Orthorhombic Mn2FeSn from first principles

The starting structure is that of Mn3Sn (P6_3/mmc), with 1/3 of the Mn replaced by Fe in one ordered arrangement.

Method
Structure relaxed by PBE in the program VASP. Relaxed separately: the machine-learned potential MACE-MPA-0.

Computing times, on virtual CPUs of a shared server
Method | k-points | One run
PBE (VASP) | 8×7×7 | 4.4 min on 6 CPUs
MACE-MPA-0 | n/a | under 1 s on 1 CPU
One run is the wall time to compute the 8-atom cell from scratch, at fixed geometry with those k-points, plus any analysis of its bands, orbitals and charges, which differs between methods.

The formation energy's elemental references include antiferromagnetic fcc Mn. Bulk Mn2FeSn was computed with parallel spins. At its relaxed geometry under PBE, one antiparallel start ends about 90 meV per magnetic atom higher, and no other order was tried.

Structure
The crystal is orthorhombic (Ama2). Its primitive cell in fractional coordinates:
a, b, c = 4.295, 5.444, 5.444 Å; α, β, γ = 120.02°, 90°, 90°
Mn 0.25 0.8482 0.1505
Mn 0.25 0.3005 0.1488
Mn 0.75 0.1505 0.8482
Mn 0.75 0.1488 0.3005
Fe 0.25 0.8519 0.7012
Fe 0.75 0.7012 0.8519
Sn 0.75 0.6648 0.3341
Sn 0.25 0.3341 0.6648

Stability
At 0 K, MACE-MPA-0 finds no imaginary vibration in a supercell of 64 atoms. In PBE it is unstable against its elements.

Properties
Formation energy (eV/atom): PBE gives 0.089, MACE-MPA-0 gives 0.080
Spin moment per atom (μB): PBE gives 1.37
Volume per atom (Å³): PBE gives 13.78, MACE-MPA-0 gives 14.17
Bulk modulus (GPa): MACE-MPA-0 gives 82

It has no band gap in PBE, and the states at the Fermi level are mainly Mn d and Fe d.

Experiment
The measured saturation moment per atom is 1.045 μB at 5 K (Hanggai et al., 2025; on samples of about this composition whose sites are disordered; it includes the orbital moment), while PBE gives 1.37 μB.